Relaxed structures: NiSb

A uniaxial stress strained NiSb along [0001]. Positive strain is tensile. The atoms and the rest of the lattice relaxed, so that the only stress is the imposed one.

NiSb (P63/mmc), relaxed in r2SCAN (VASP):
{"group": "P6_3/mmc", "cell": {"a": 3.926, "c": 5.131}, "sites": [["Ni", "2a", 0, 0, 0], ["Sb", "2c", "1/3", "2/3", 0.25]]}

NiSb (P63/mmc), -2% uniaxial strain along [0001], relaxed in r2SCAN (VASP):
{"group": "P6_3/mmc", "cell": {"a": 3.949, "c": 5.027}, "sites": [["Ni", "2a", 0, 0, 0], ["Sb", "2c", "1/3", "2/3", 0.25]]}

NiSb (P63/mmc), -2% uniaxial strain along [0001], relaxed in PBEsol (VASP):
{"group": "P6_3/mmc", "cell": {"a": 3.939, "c": 4.977}, "sites": [["Ni", "2a", 0, 0, 0], ["Sb", "2c", "1/3", "2/3", 0.25]]}

NiSb (P63/mmc), -2% uniaxial strain along [0001], relaxed in LDA (GPAW):
{"group": "P6_3/mmc", "cell": {"a": 3.897, "c": 4.917}, "sites": [["Ni", "2a", 0, 0, 0], ["Sb", "2c", "1/3", "2/3", 0.25]]}

NiSb (P63/mmc), -2% uniaxial strain along [0001], relaxed in LAK (VASP):
{"group": "P6_3/mmc", "cell": {"a": 4.015, "c": 5.138}, "sites": [["Ni", "2a", 0, 0, 0], ["Sb", "2c", "1/3", "2/3", 0.25]]}

NiSb (P63/mmc), -1% uniaxial strain along [0001], relaxed in r2SCAN (VASP):
{"group": "P6_3/mmc", "cell": {"a": 3.937, "c": 5.079}, "sites": [["Ni", "2a", 0, 0, 0], ["Sb", "2c", "1/3", "2/3", 0.25]]}

NiSb (P63/mmc), -1% uniaxial strain along [0001], relaxed in PBEsol (VASP):
{"group": "P6_3/mmc", "cell": {"a": 3.926, "c": 5.028}, "sites": [["Ni", "2a", 0, 0, 0], ["Sb", "2c", "1/3", "2/3", 0.25]]}

NiSb (P63/mmc), -1% uniaxial strain along [0001], relaxed in LDA (GPAW):
{"group": "P6_3/mmc", "cell": {"a": 3.884, "c": 4.967}, "sites": [["Ni", "2a", 0, 0, 0], ["Sb", "2c", "1/3", "2/3", 0.25]]}

NiSb (P63/mmc), -1% uniaxial strain along [0001], relaxed in LAK (VASP):
{"group": "P6_3/mmc", "cell": {"a": 4.006, "c": 5.19}, "sites": [["Ni", "2a", 0, 0, 0], ["Sb", "2c", "1/3", "2/3", 0.25]]}

NiSb (P63/mmc), +1% uniaxial strain along [0001], relaxed in r2SCAN (VASP):
{"group": "P6_3/mmc", "cell": {"a": 3.916, "c": 5.181}, "sites": [["Ni", "2a", 0, 0, 0], ["Sb", "2c", "1/3", "2/3", 0.25]]}

NiSb (P63/mmc), +1% uniaxial strain along [0001], relaxed in PBEsol (VASP):
{"group": "P6_3/mmc", "cell": {"a": 3.902, "c": 5.129}, "sites": [["Ni", "2a", 0, 0, 0], ["Sb", "2c", "1/3", "2/3", 0.25]]}

NiSb (P63/mmc), +1% uniaxial strain along [0001], relaxed in LDA (GPAW):
{"group": "P6_3/mmc", "cell": {"a": 3.861, "c": 5.068}, "sites": [["Ni", "2a", 0, 0, 0], ["Sb", "2c", "1/3", "2/3", 0.25]]}

NiSb (P63/mmc), +1% uniaxial strain along [0001], relaxed in LAK (VASP):
{"group": "P6_3/mmc", "cell": {"a": 3.986, "c": 5.295}, "sites": [["Ni", "2a", 0, 0, 0], ["Sb", "2c", "1/3", "2/3", 0.25]]}

NiSb (P63/mmc), +2% uniaxial strain along [0001], relaxed in r2SCAN (VASP):
{"group": "P6_3/mmc", "cell": {"a": 3.905, "c": 5.233}, "sites": [["Ni", "2a", 0, 0, 0], ["Sb", "2c", "1/3", "2/3", 0.25]]}

NiSb (P63/mmc), +2% uniaxial strain along [0001], relaxed in PBEsol (VASP):
{"group": "P6_3/mmc", "cell": {"a": 3.891, "c": 5.18}, "sites": [["Ni", "2a", 0, 0, 0], ["Sb", "2c", "1/3", "2/3", 0.25]]}

NiSb (P63/mmc), +2% uniaxial strain along [0001], relaxed in LDA (GPAW):
{"group": "P6_3/mmc", "cell": {"a": 3.849, "c": 5.118}, "sites": [["Ni", "2a", 0, 0, 0], ["Sb", "2c", "1/3", "2/3", 0.25]]}

NiSb (P63/mmc), +2% uniaxial strain along [0001], relaxed in LAK (VASP):
{"group": "P6_3/mmc", "cell": {"a": 3.976, "c": 5.348}, "sites": [["Ni", "2a", 0, 0, 0], ["Sb", "2c", "1/3", "2/3", 0.25]]}

NiSb (P63/mmc), +2% uniaxial strain along [0001], other dimensions held, relaxed in r2SCAN (VASP):
{"group": "P6_3/mmc", "cell": {"a": 3.926, "c": 5.233}, "sites": [["Ni", "2a", 0, 0, 0], ["Sb", "2c", "1/3", "2/3", 0.25]]}

NiSb (P63/mmc), +2% uniaxial strain along [0001], other dimensions held, relaxed in PBEsol (VASP):
{"group": "P6_3/mmc", "cell": {"a": 3.913, "c": 5.18}, "sites": [["Ni", "2a", 0, 0, 0], ["Sb", "2c", "1/3", "2/3", 0.25]]}

NiSb (P63/mmc), +2% uniaxial strain along [0001], other dimensions held, relaxed in LDA (GPAW):
{"group": "P6_3/mmc", "cell": {"a": 3.872, "c": 5.118}, "sites": [["Ni", "2a", 0, 0, 0], ["Sb", "2c", "1/3", "2/3", 0.25]]}

NiSb (P63/mmc), +2% uniaxial strain along [0001], other dimensions held, relaxed in LAK (VASP):
{"group": "P6_3/mmc", "cell": {"a": 3.998, "c": 5.348}, "sites": [["Ni", "2a", 0, 0, 0], ["Sb", "2c", "1/3", "2/3", 0.25]]}
